Monoclinic CsInZrF6 from first principles

The starting structure is a calculated one from the Alexandria database (agm005088441).

We optimised the atoms and lattice with plane-wave PBEsol in our DFT code, keeping the symmetry. We then ran the hybrid HSE06 (our DFT code) on the result. For comparison we relaxed it with the machine-learned potential PET-MAD-S 1.6 and r2SCAN (our DFT code).

Computing times, on virtual CPUs of a shared AMD EPYC server
Method | k-points | One run
PBEsol (our DFT code) | 5×5×5 | 49 s on 1 CPU
r2SCAN (our DFT code) | 5×5×5 | 46 s on 1 CPU
SCAN0 (VASP) | 3×3×3 | not given
HSE06 (our DFT code) | 3×3×3 | 53 s on 1 CPU
HSE06+BSE (VASP) | 4×4×4 | not given
PET-MAD-S 1.6 | n/a | under 1 s on 1 CPU
One run is the wall time to compute the 9-atom cell from scratch, at fixed geometry with those k-points, plus any analysis of its bands, orbitals and charges, which differs between methods. The time of a method with +BSE in its name includes its semilocal bands and screening, but not the run whose gap it borrows.

The relaxed crystal lies within 0.1 Å of the higher symmetry P312. In a test of crystals so near a higher symmetry, about one in twenty had stopped over 1 meV per atom short of its minimum. A review of the runs doubts the mean electronic permittivity, band gap and volume per atom from r2SCAN (our DFT code), as this method may have relaxed the cell to another structure than the given one.

{"space_group": "C2 (No. 5)", "abc_angstrom": [6.506, 11.296, 5.764], "angles": [90, 90.03, 90], "sites": [["F", "4c", 0.1247, 0.5382, 0.3032], ["F", "4c", 0.1311, 0.7943, 0.3036], ["F", "4c", 0.2427, 0.1693, 0.3045], ["Zr", "2b", 0, 0.6672, 0.5], ["In", "2b", 0, 0.334, 0.5], ["Cs", "2a", 0, 0.0005, 0]]}

Cs has 6 F at 3.03 to 3.04 Å; Zr has 6 F at 2.02 Å; In has 6 F at 2.69 to 2.70 Å.

At 0 K, PBEsol finds it unstable, with imaginary vibration at the zone centre (down to 26i cm⁻¹).

Property | PBEsol | HSE06 | PET-MAD-S 1.6 | r2SCAN
Band gap (eV) | 4.00 | 4.82 | n/a | 4.10
Formation energy (eV/atom) | −3.095 | n/a | −3.354 | −3.325
Volume per atom (Å³) | 23.53 | n/a | 23.22 | 23.28
Harmonic-mean electron mass (m_e) | 1.353 | n/a | n/a | 1.317
Harmonic-mean hole mass (m_e) | n/a | n/a | n/a | 4.96
Mean electronic permittivity | 2.33 | n/a | n/a | 2.27
Highest TO phonon at Γ (cm⁻¹) | 554 | n/a | 564 | 569

In PBEsol the gap is indirect; the valence edge is mainly In s and F p; the conduction edge is mainly In p. Excitons were added by the Bethe-Salpeter equation (HSE06+BSE, in VASP), on r2SCAN bands moved rigidly to the gap of HSE06. In tests, such excitons' binding energies lay 10 to 90% above those of published calculations. The ions are held still. In a polar crystal their screening weakens the real binding, at times severalfold if it is well under 1 eV. The equation's k-mesh and limited bands can put its refractive index 5% off, or 10% near the absorption edge. HSE06's gap is often 1 to 3 eV too narrow in a wide-gap crystal, and about 1 eV in a thin film, which puts the excitons too low by as much, and an index up to 15% too high. In HSE06+BSE, the lowest direct exciton's binding energy is 1.60 eV, the lowest bright exciton's energy is 3.43 eV and the mean refractive index at 589 nm is 1.73. The binding energy counts from the smallest direct gap, and that exciton is bright.